Relaxed structures: La4PdO7

In La4PdO7, every La atom was replaced by Y, Nd or Gd. Each began in the structure of La4PdO7, and the atoms and the lattice relaxed within its symmetry.

Y4PdO7 (C2/m), held on the lattice of La4PdO7, relaxed in PBEsol (VASP):
{"group": "C2/m", "cell": {"a": 13.286, "b": 4.028, "c": 9.231, "beta": 133.11}, "sites": [["O", "2b", 0, 0.5, 0], ["O", "4i", 0.1177, 0, 0.9296], ["O", "4i", 0.124, 0.5, 0.6906], ["O", "4i", 0.1984, 0, 0.555], ["Pd", "2a", 0, 0, 0], ["Y", "4i", 0.0943, 0.5, 0.4227], ["Y", "4i", 0.2474, 0.5, 0.1545]]}
